Relaxed structures: InAl4P4Sb

Biaxial strain was applied to InAl4P4Sb in the (0001) plane. Positive strain is tensile. Indices refer to the conventional cell of the ordered crystal (R3m). The atoms and the rest of the lattice relaxed, so that the only stress is the imposed one.

InAl4P4Sb (R3m), relaxed in PBEsol (VASP):
{"group": "R3m", "cell": {"a": 4.02, "c": 49.294}, "sites": [["Al", "3a", 0, 0, 0.0074], ["Al", "3a", 0, 0, 0.1953], ["Al", "3a", 0, 0, 0.4032], ["Al", "3a", 0, 0, 0.7994], ["In", "3a", 0, 0, 0.5954], ["P", "3a", 0, 0, 0.0554], ["P", "3a", 0, 0, 0.2431], ["P", "3a", 0, 0, 0.4514], ["P", "3a", 0, 0, 0.8475], ["Sb", "3a", 0, 0, 0.6519]]}

InAl4P4Sb (R3m), relaxed in r2SCAN-L (VASP):
{"group": "R3m", "cell": {"a": 4.018, "c": 49.356}, "sites": [["Al", "3a", 0, 0, 0.0074], ["Al", "3a", 0, 0, 0.1953], ["Al", "3a", 0, 0, 0.4033], ["Al", "3a", 0, 0, 0.7994], ["In", "3a", 0, 0, 0.5955], ["P", "3a", 0, 0, 0.0553], ["P", "3a", 0, 0, 0.2428], ["P", "3a", 0, 0, 0.4513], ["P", "3a", 0, 0, 0.8474], ["Sb", "3a", 0, 0, 0.6522]]}

InAl4P4Sb (R3m), +1% biaxial strain in the (0001) plane, relaxed in HSE06 (VASP):
{"group": "R3m", "cell": {"a": 4.063, "c": 49.112}, "sites": [["Al", "3a", 0, 0, 0.2007], ["Al", "3a", 0, 0, 0.5969], ["Al", "3a", 0, 0, 0.8047], ["Al", "3a", 0, 0, 0.9929], ["In", "3a", 0, 0, 0.4047], ["P", "3a", 0, 0, 0.1524], ["P", "3a", 0, 0, 0.5486], ["P", "3a", 0, 0, 0.7567], ["P", "3a", 0, 0, 0.9447], ["Sb", "3a", 0, 0, 0.3477]]}

InAl4P4Sb (R3m), +1% biaxial strain in the (0001) plane, relaxed in PBEsol (VASP):
{"group": "R3m", "cell": {"a": 4.06, "c": 49.023}, "sites": [["Al", "3a", 0, 0, 0.0072], ["Al", "3a", 0, 0, 0.1952], ["Al", "3a", 0, 0, 0.4031], ["Al", "3a", 0, 0, 0.7993], ["In", "3a", 0, 0, 0.5952], ["P", "3a", 0, 0, 0.0555], ["P", "3a", 0, 0, 0.2433], ["P", "3a", 0, 0, 0.4515], ["P", "3a", 0, 0, 0.8477], ["Sb", "3a", 0, 0, 0.6521]]}

InAl4P4Sb (R3m), +1% biaxial strain in the (0001) plane, relaxed in r2SCAN (VASP):
{"group": "R3m", "cell": {"a": 4.066, "c": 49.156}, "sites": [["Al", "3a", 0, 0, 0.2007], ["Al", "3a", 0, 0, 0.5969], ["Al", "3a", 0, 0, 0.8047], ["Al", "3a", 0, 0, 0.9928], ["In", "3a", 0, 0, 0.4047], ["P", "3a", 0, 0, 0.1524], ["P", "3a", 0, 0, 0.5486], ["P", "3a", 0, 0, 0.7568], ["P", "3a", 0, 0, 0.9447], ["Sb", "3a", 0, 0, 0.3477]]}

InAl4P4Sb (R3m), +1% biaxial strain in the (0001) plane, relaxed in r2SCAN-L (VASP):
{"group": "R3m", "cell": {"a": 4.058, "c": 49.106}, "sites": [["Al", "3a", 0, 0, 0.0072], ["Al", "3a", 0, 0, 0.1952], ["Al", "3a", 0, 0, 0.4032], ["Al", "3a", 0, 0, 0.7994], ["In", "3a", 0, 0, 0.5953], ["P", "3a", 0, 0, 0.0554], ["P", "3a", 0, 0, 0.243], ["P", "3a", 0, 0, 0.4514], ["P", "3a", 0, 0, 0.8475], ["Sb", "3a", 0, 0, 0.6524]]}

InAl4P4Sb (R3m), +2% biaxial strain in the (0001) plane, relaxed in HSE06 (VASP):
{"group": "R3m", "cell": {"a": 4.104, "c": 48.874}, "sites": [["Al", "3a", 0, 0, 0.0069], ["Al", "3a", 0, 0, 0.1953], ["Al", "3a", 0, 0, 0.403], ["Al", "3a", 0, 0, 0.7992], ["In", "3a", 0, 0, 0.5951], ["P", "3a", 0, 0, 0.0554], ["P", "3a", 0, 0, 0.2435], ["P", "3a", 0, 0, 0.4515], ["P", "3a", 0, 0, 0.8477], ["Sb", "3a", 0, 0, 0.6525]]}

InAl4P4Sb (R3m), +2% biaxial strain in the (0001) plane, relaxed in PBEsol (VASP):
{"group": "R3m", "cell": {"a": 4.101, "c": 48.762}, "sites": [["Al", "3a", 0, 0, 0.2008], ["Al", "3a", 0, 0, 0.597], ["Al", "3a", 0, 0, 0.8049], ["Al", "3a", 0, 0, 0.993], ["In", "3a", 0, 0, 0.405], ["P", "3a", 0, 0, 0.1522], ["P", "3a", 0, 0, 0.5484], ["P", "3a", 0, 0, 0.7565], ["P", "3a", 0, 0, 0.9444], ["Sb", "3a", 0, 0, 0.3477]]}

InAl4P4Sb (R3m), +2% biaxial strain in the (0001) plane, relaxed in r2SCAN (VASP):
{"group": "R3m", "cell": {"a": 4.107, "c": 48.921}, "sites": [["Al", "3a", 0, 0, 0.2008], ["Al", "3a", 0, 0, 0.597], ["Al", "3a", 0, 0, 0.8047], ["Al", "3a", 0, 0, 0.993], ["In", "3a", 0, 0, 0.4049], ["P", "3a", 0, 0, 0.1523], ["P", "3a", 0, 0, 0.5485], ["P", "3a", 0, 0, 0.7566], ["P", "3a", 0, 0, 0.9446], ["Sb", "3a", 0, 0, 0.3475]]}

InAl4P4Sb (R3m), +2% biaxial strain in the (0001) plane, relaxed in r2SCAN-L (VASP):
{"group": "R3m", "cell": {"a": 4.099, "c": 48.864}, "sites": [["Al", "3a", 0, 0, 0.007], ["Al", "3a", 0, 0, 0.1951], ["Al", "3a", 0, 0, 0.4031], ["Al", "3a", 0, 0, 0.7993], ["In", "3a", 0, 0, 0.595], ["P", "3a", 0, 0, 0.0555], ["P", "3a", 0, 0, 0.2431], ["P", "3a", 0, 0, 0.4516], ["P", "3a", 0, 0, 0.8477], ["Sb", "3a", 0, 0, 0.6526]]}

InAl4P4Sb (R3m), +3% biaxial strain in the (0001) plane, relaxed in HSE06 (VASP):
{"group": "R3m", "cell": {"a": 4.144, "c": 48.641}, "sites": [["Al", "3a", 0, 0, 0.2009], ["Al", "3a", 0, 0, 0.5971], ["Al", "3a", 0, 0, 0.8048], ["Al", "3a", 0, 0, 0.9933], ["In", "3a", 0, 0, 0.4051], ["P", "3a", 0, 0, 0.1522], ["P", "3a", 0, 0, 0.5484], ["P", "3a", 0, 0, 0.7564], ["P", "3a", 0, 0, 0.9445], ["Sb", "3a", 0, 0, 0.3474]]}

InAl4P4Sb (R3m), +3% biaxial strain in the (0001) plane, relaxed in PBEsol (VASP):
{"group": "R3m", "cell": {"a": 4.141, "c": 48.512}, "sites": [["Al", "3a", 0, 0, 0.0068], ["Al", "3a", 0, 0, 0.1951], ["Al", "3a", 0, 0, 0.4028], ["Al", "3a", 0, 0, 0.7991], ["In", "3a", 0, 0, 0.5948], ["P", "3a", 0, 0, 0.0556], ["P", "3a", 0, 0, 0.2437], ["P", "3a", 0, 0, 0.4517], ["P", "3a", 0, 0, 0.848], ["Sb", "3a", 0, 0, 0.6525]]}

InAl4P4Sb (R3m), +3% biaxial strain in the (0001) plane, relaxed in r2SCAN (VASP):
{"group": "R3m", "cell": {"a": 4.147, "c": 48.695}, "sites": [["Al", "3a", 0, 0, 0.2009], ["Al", "3a", 0, 0, 0.5971], ["Al", "3a", 0, 0, 0.8048], ["Al", "3a", 0, 0, 0.9932], ["In", "3a", 0, 0, 0.4051], ["P", "3a", 0, 0, 0.1522], ["P", "3a", 0, 0, 0.5484], ["P", "3a", 0, 0, 0.7564], ["P", "3a", 0, 0, 0.9445], ["Sb", "3a", 0, 0, 0.3474]]}

InAl4P4Sb (R3m), +3% biaxial strain in the (0001) plane, relaxed in r2SCAN-L (VASP):
{"group": "R3m", "cell": {"a": 4.139, "c": 48.633}, "sites": [["Al", "3a", 0, 0, 0.0069], ["Al", "3a", 0, 0, 0.195], ["Al", "3a", 0, 0, 0.4031], ["Al", "3a", 0, 0, 0.7992], ["In", "3a", 0, 0, 0.5948], ["P", "3a", 0, 0, 0.0556], ["P", "3a", 0, 0, 0.2432], ["P", "3a", 0, 0, 0.4517], ["P", "3a", 0, 0, 0.8478], ["Sb", "3a", 0, 0, 0.6527]]}

InAl4P4Sb (R3m), +3% biaxial strain in the (0001) plane, other dimensions held, relaxed in HSE06 (VASP):
{"group": "R3m", "cell": {"a": 4.144, "c": 49.362}, "sites": [["Al", "3a", 0, 0, 0.2007], ["Al", "3a", 0, 0, 0.597], ["Al", "3a", 0, 0, 0.8046], ["Al", "3a", 0, 0, 0.9931], ["In", "3a", 0, 0, 0.4049], ["P", "3a", 0, 0, 0.1523], ["P", "3a", 0, 0, 0.5486], ["P", "3a", 0, 0, 0.7565], ["P", "3a", 0, 0, 0.9447], ["Sb", "3a", 0, 0, 0.3475]]}

InAl4P4Sb (R3m), +3% biaxial strain in the (0001) plane, other dimensions held, relaxed in PBEsol (VASP):
{"group": "R3m", "cell": {"a": 4.141, "c": 49.293}, "sites": [["Al", "3a", 0, 0, 0.0069], ["Al", "3a", 0, 0, 0.1953], ["Al", "3a", 0, 0, 0.403], ["Al", "3a", 0, 0, 0.7992], ["In", "3a", 0, 0, 0.595], ["P", "3a", 0, 0, 0.0554], ["P", "3a", 0, 0, 0.2435], ["P", "3a", 0, 0, 0.4515], ["P", "3a", 0, 0, 0.8478], ["Sb", "3a", 0, 0, 0.6524]]}

InAl4P4Sb (R3m), +3% biaxial strain in the (0001) plane, other dimensions held, relaxed in r2SCAN (VASP):
{"group": "R3m", "cell": {"a": 4.147, "c": 49.402}, "sites": [["Al", "3a", 0, 0, 0.2007], ["Al", "3a", 0, 0, 0.5969], ["Al", "3a", 0, 0, 0.8046], ["Al", "3a", 0, 0, 0.9931], ["In", "3a", 0, 0, 0.4049], ["P", "3a", 0, 0, 0.1524], ["P", "3a", 0, 0, 0.5486], ["P", "3a", 0, 0, 0.7566], ["P", "3a", 0, 0, 0.9447], ["Sb", "3a", 0, 0, 0.3475]]}

InAl4P4Sb (R3m), +3% biaxial strain in the (0001) plane, other dimensions held, relaxed in r2SCAN-L (VASP):
{"group": "R3m", "cell": {"a": 4.139, "c": 49.353}, "sites": [["Al", "3a", 0, 0, 0.007], ["Al", "3a", 0, 0, 0.1953], ["Al", "3a", 0, 0, 0.4031], ["Al", "3a", 0, 0, 0.7993], ["In", "3a", 0, 0, 0.595], ["P", "3a", 0, 0, 0.0553], ["P", "3a", 0, 0, 0.2432], ["P", "3a", 0, 0, 0.4514], ["P", "3a", 0, 0, 0.8476], ["Sb", "3a", 0, 0, 0.6527]]}
